Relaxed structures: Mg2NiAu4

One point defect at a time was put into Mg2NiAu4: Ni vacancy; Ni-on-Au antisite. The perfect cell has 28 atoms. Its lattice was held, and the atoms relaxed.

Mg2NiAu4 (I4/mmm), relaxed in SOGGA (VASP):
{"group": "I4/mmm", "cell": {"a": 5.482, "c": 7.846}, "sites": [["Au", "8f", 0.25, 0.25, 0.25], ["Mg", "4c", 0, 0.5, 0], ["Ni", "2a", 0, 0, 0]]}

A neutral Ni vacancy in Mg2NiAu4 (I4/mmm), 28-atom cell, relaxed in r2SCAN (VASP):
{"group": "I4/mmm", "cell": {"a": 7.902, "c": 15.519}, "sites": [["Au", "16n", 0, 0.2488, 0.1283], ["Au", "16n", 0, 0.2505, 0.3775], ["Mg", "8f", 0.25, 0.25, 0.25], ["Mg", "8h", 0.2439, 0.2439, 0], ["Ni", "2b", 0, 0, 0.5], ["Ni", "4d", 0, 0.5, 0.25]]}

A neutral Ni vacancy in Mg2NiAu4 (I4/mmm), 28-atom cell, relaxed in PBEsol (VASP):
{"group": "I4/mmm", "cell": {"a": 7.788, "c": 15.721}, "sites": [["Au", "16n", 0, 0.2491, 0.1287], ["Au", "16n", 0, 0.2504, 0.3776], ["Mg", "8f", 0.25, 0.25, 0.25], ["Mg", "8h", 0.2423, 0.2423, 0], ["Ni", "2b", 0, 0, 0.5], ["Ni", "4d", 0, 0.5, 0.25]]}

A neutral Ni vacancy in Mg2NiAu4 (I4/mmm), 28-atom cell, relaxed in SOGGA (VASP):
{"group": "I4/mmm", "cell": {"a": 7.753, "c": 15.693}, "sites": [["Au", "16n", 0, 0.2491, 0.1288], ["Au", "16n", 0, 0.2504, 0.3776], ["Mg", "8f", 0.25, 0.25, 0.25], ["Mg", "8h", 0.2419, 0.2419, 0], ["Ni", "2b", 0, 0, 0.5], ["Ni", "4d", 0, 0.5, 0.25]]}

A neutral Ni-on-Au antisite in Mg2NiAu4 (I4/mmm), 28-atom cell, relaxed in r2SCAN (VASP):
{"group": "C2/m", "cell": {"a": 17.415, "b": 7.902, "c": 7.902, "beta": 116.98}, "sites": [["Au", "2a", 0, 0, 0], ["Au", "2b", 0, 0.5, 0], ["Au", "2c", 0, 0, 0.5], ["Au", "4e", 0.25, 0.25, 0], ["Au", "4f", 0.25, 0.25, 0.5], ["Au", "4i", 0.2479, 0, 0.7483], ["Au", "4i", 0.2483, 0, 0.2482], ["Au", "8j", 0.0011, 0.2595, 0.2588], ["Mg", "8j", 0.1236, 0.2591, 0.6223], ["Mg", "8j", 0.1239, 0.2508, 0.1233], ["Ni", "2d", 0, 0.5, 0.5], ["Ni", "4i", 0.1235, 0, 0.3732], ["Ni", "4i", 0.1236, 0.5, 0.8692]]}

A neutral Ni-on-Au antisite in Mg2NiAu4 (I4/mmm), 28-atom cell, relaxed in PBEsol (VASP):
{"group": "C2/m", "cell": {"a": 17.544, "b": 7.788, "c": 7.788, "beta": 116.35}, "sites": [["Au", "2a", 0, 0, 0], ["Au", "2b", 0, 0.5, 0], ["Au", "2c", 0, 0, 0.5], ["Au", "4e", 0.25, 0.25, 0], ["Au", "4f", 0.25, 0.25, 0.5], ["Au", "4i", 0.2479, 0, 0.7483], ["Au", "4i", 0.2483, 0, 0.2481], ["Au", "8j", 0.0006, 0.2591, 0.258], ["Mg", "8j", 0.1236, 0.2591, 0.6216], ["Mg", "8j", 0.124, 0.2509, 0.1236], ["Ni", "2d", 0, 0.5, 0.5], ["Ni", "4i", 0.1234, 0, 0.3735], ["Ni", "4i", 0.1237, 0.5, 0.8706]]}

A neutral Ni-on-Au antisite in Mg2NiAu4 (I4/mmm), 28-atom cell, relaxed in SOGGA (VASP):
{"group": "C2/m", "cell": {"a": 17.503, "b": 7.753, "c": 7.753, "beta": 116.29}, "sites": [["Au", "2a", 0, 0, 0], ["Au", "2b", 0, 0.5, 0], ["Au", "2c", 0, 0, 0.5], ["Au", "4e", 0.25, 0.25, 0], ["Au", "4f", 0.25, 0.25, 0.5], ["Au", "4i", 0.2478, 0, 0.7482], ["Au", "4i", 0.2482, 0, 0.248], ["Au", "8j", 0.0005, 0.2588, 0.2575], ["Mg", "8j", 0.1236, 0.2592, 0.6214], ["Mg", "8j", 0.124, 0.251, 0.1238], ["Ni", "2d", 0, 0.5, 0.5], ["Ni", "4i", 0.1234, 0, 0.3736], ["Ni", "4i", 0.1239, 0.5, 0.8711]]}
